Relaxed structures: Si5CSn4

Hydrostatic pressure was applied to Si5CSn4. The atoms and the lattice relaxed at each pressure.

Si5CSn4 (R3m), at 1.5 GPa, relaxed in r2SCAN (VASP):
{"group": "R3m", "cell": {"a": 4.012, "c": 49.581}, "sites": [["C", "3a", 0, 0, 0.4523], ["Si", "3a", 0, 0, 0.0545], ["Si", "3a", 0, 0, 0.2446], ["Si", "3a", 0, 0, 0.6498], ["Si", "3a", 0, 0, 0.85], ["Si", "3a", 0, 0, 0.897], ["Sn", "3a", 0, 0, 0.1067], ["Sn", "3a", 0, 0, 0.2968], ["Sn", "3a", 0, 0, 0.4968], ["Sn", "3a", 0, 0, 0.7016]]}

Si5CSn4 (R3m), at 1.5 GPa, relaxed in PBEsol (VASP):
{"group": "R3m", "cell": {"a": 3.994, "c": 49.52}, "sites": [["C", "3a", 0, 0, 0.4522], ["Si", "3a", 0, 0, 0.0548], ["Si", "3a", 0, 0, 0.2445], ["Si", "3a", 0, 0, 0.6499], ["Si", "3a", 0, 0, 0.85], ["Si", "3a", 0, 0, 0.897], ["Sn", "3a", 0, 0, 0.107], ["Sn", "3a", 0, 0, 0.2966], ["Sn", "3a", 0, 0, 0.4965], ["Sn", "3a", 0, 0, 0.7016]]}

Si5CSn4 (R3m), at 3 GPa, relaxed in r2SCAN (VASP):
{"group": "R3m", "cell": {"a": 3.987, "c": 49.325}, "sites": [["C", "3a", 0, 0, 0.5478], ["Si", "3a", 0, 0, 0.103], ["Si", "3a", 0, 0, 0.15], ["Si", "3a", 0, 0, 0.3502], ["Si", "3a", 0, 0, 0.7554], ["Si", "3a", 0, 0, 0.9454], ["Sn", "3a", 0, 0, 0.2984], ["Sn", "3a", 0, 0, 0.5033], ["Sn", "3a", 0, 0, 0.7033], ["Sn", "3a", 0, 0, 0.8933]]}

Si5CSn4 (R3m), at 3 GPa, relaxed in PBEsol (VASP):
{"group": "R3m", "cell": {"a": 3.968, "c": 49.265}, "sites": [["C", "3a", 0, 0, 0.5479], ["Si", "3a", 0, 0, 0.103], ["Si", "3a", 0, 0, 0.1499], ["Si", "3a", 0, 0, 0.3501], ["Si", "3a", 0, 0, 0.7555], ["Si", "3a", 0, 0, 0.9451], ["Sn", "3a", 0, 0, 0.2985], ["Sn", "3a", 0, 0, 0.5036], ["Sn", "3a", 0, 0, 0.7035], ["Sn", "3a", 0, 0, 0.893]]}

Si5CSn4 (R3m), at 6 GPa, relaxed in r2SCAN (VASP):
{"group": "R3m", "cell": {"a": 3.941, "c": 48.877}, "sites": [["C", "3a", 0, 0, 0.4521], ["Si", "3a", 0, 0, 0.0548], ["Si", "3a", 0, 0, 0.2445], ["Si", "3a", 0, 0, 0.6499], ["Si", "3a", 0, 0, 0.8501], ["Si", "3a", 0, 0, 0.8971], ["Sn", "3a", 0, 0, 0.1067], ["Sn", "3a", 0, 0, 0.2966], ["Sn", "3a", 0, 0, 0.4967], ["Sn", "3a", 0, 0, 0.7015]]}

Si5CSn4 (R3m), at 6 GPa, relaxed in PBEsol (VASP):
{"group": "R3m", "cell": {"a": 3.919, "c": 48.83}, "sites": [["C", "3a", 0, 0, 0.5481], ["Si", "3a", 0, 0, 0.1028], ["Si", "3a", 0, 0, 0.1498], ["Si", "3a", 0, 0, 0.35], ["Si", "3a", 0, 0, 0.7556], ["Si", "3a", 0, 0, 0.9449], ["Sn", "3a", 0, 0, 0.2986], ["Sn", "3a", 0, 0, 0.5036], ["Sn", "3a", 0, 0, 0.7037], ["Sn", "3a", 0, 0, 0.893]]}
